Computed properties of HfZrGe2S8 (P422)

HfZrGe2S8 was built from HfZrTi2O8 (P222; itself made from HfO2 by substitution) by replacing O by S, then replacing Ti by Ge.

How was it computed?
Structure relaxed by PBEsol in the program VASP. Relaxed separately: the machine-learned potential PET-MAD-S 1.6.

Computing times, on virtual CPUs of a shared server
Method | k-points | One run
PBEsol (VASP) | 5×5×5 | 3.5 min on 1 CPU
PET-MAD-S 1.6 | n/a | under 1 s on 1 CPU
One run is the wall time to compute the 12-atom cell from scratch, at fixed geometry with those k-points, plus any analysis of its bands, orbitals and charges, which differs between methods.

The density of states is a broadened average over interpolated bands, and can be 20% or more from the value at the Fermi level itself. The formation energy's elemental references include the S8 molecule.

Where are the atoms?
The crystal is tetragonal (P422). Its primitive cell in extended XYZ format, in Å:
12
Lattice="5.5926 0 0 0 6.326 0 0 0 6.326" pbc="T T T"
S 4.279 1.23 4.378
S 1.314 1.948 5.096
S 1.314 1.23 1.948
S 4.279 1.948 1.23
S 1.314 5.096 4.378
S 4.279 4.378 5.096
S 4.279 5.096 1.948
S 1.314 4.378 1.23
Ge 2.796 0 3.163
Ge 2.796 3.163 0
Zr 0 0 0
Hf 0 3.163 3.163

What does the calculation predict?
Property | Method and value
Formation energy (eV/atom) | PBEsol gives −0.858, PET-MAD-S 1.6 gives −0.943
Volume per atom (Å³) | PBEsol gives 18.65, PET-MAD-S 1.6 gives 19.28
Bulk modulus (GPa) | PET-MAD-S 1.6 gives 103
Density of states within 0.4 eV of E_F (states/eV per atom) | PBEsol gives 0.10

It has no band gap in PBEsol, and the states at the Fermi level are mainly S p.

What is known of its stability?
At 0 K, PET-MAD-S 1.6 finds no imaginary vibration at the zone centre.